Zr8Sn2C4SbAs (Imm2)

Zr8Sn2C4SbAs was modelled from Zr4SnC2Sb (P-6m2) by replacing 50% of the Sb by As in an ordered pattern.

Structure relaxed by r2SCAN in the program VASP. Relaxed separately: PBEsol (VASP) and the machine-learned potential MACE-MPA-0.

Computing times, on virtual CPUs of a shared Intel Xeon server
Method | k-points | One run
r2SCAN (VASP) | 9×9×9 | 6.6 min on 16 CPUs
PBEsol (VASP) | 9×9×9 | 3.9 min on 16 CPUs
MACE-MPA-0 | n/a | under 1 s on 1 CPU
One run is the wall time to compute the 16-atom cell from scratch, at fixed geometry with those k-points, plus any analysis of its bands, orbitals and charges, which differs between methods.

The formation energy's elemental references include diamond-cubic C. The density of states is a broadened average over interpolated bands, and can be 20% or more from the value at the Fermi level itself.

The crystal is orthorhombic (Imm2). Its primitive cell in POSCAR format:
Zr8Sn2C4SbAs
1.0
-3.4278 0 0
0 5.9403 0
1.7139 -2.9702 -13.9169
C Zr Sn As Sb
4 8 2 1 1
Direct
0.3702 0.0372 0.7404
0.8692 0.5352 0.7384
0.1298 0.7968 0.2596
0.6308 0.2968 0.2616
0.8259 0.8322 0.6518
0.3236 0.3165 0.6472
0.6741 0.6804 0.3482
0.1764 0.1693 0.3528
0.9139 0.2489 0.8279
0.4136 0.7448 0.8272
0.5861 0.921 0.1721
0.0864 0.4176 0.1728
0.9998 0.9999 0.9996
0.5002 0.5003 0.0004
0.75 0.0834 0.5
0.25 0.5863 0.5

Property | Method and value
Formation energy (eV/atom) | r2SCAN gives −0.972, PBEsol gives −0.924, MACE-MPA-0 gives −0.856
Volume per atom (Å³) | r2SCAN gives 17.71, PBEsol gives 17.21, MACE-MPA-0 gives 17.48
Bulk modulus (GPa) | MACE-MPA-0 gives 158
Density of states within 0.4 eV of E_F (states/eV per atom) | r2SCAN gives 0.38, PBEsol gives 0.41

It has no band gap in r2SCAN, and the states at the Fermi level are mainly Zr d.

At 0 K, MACE-MPA-0 finds no imaginary vibration in a supercell of 32 atoms. Its r2SCAN energy of mixing from Zr4SnC2Sb and Zr4SnC2As in the P-6m2 structure is +19 meV/atom.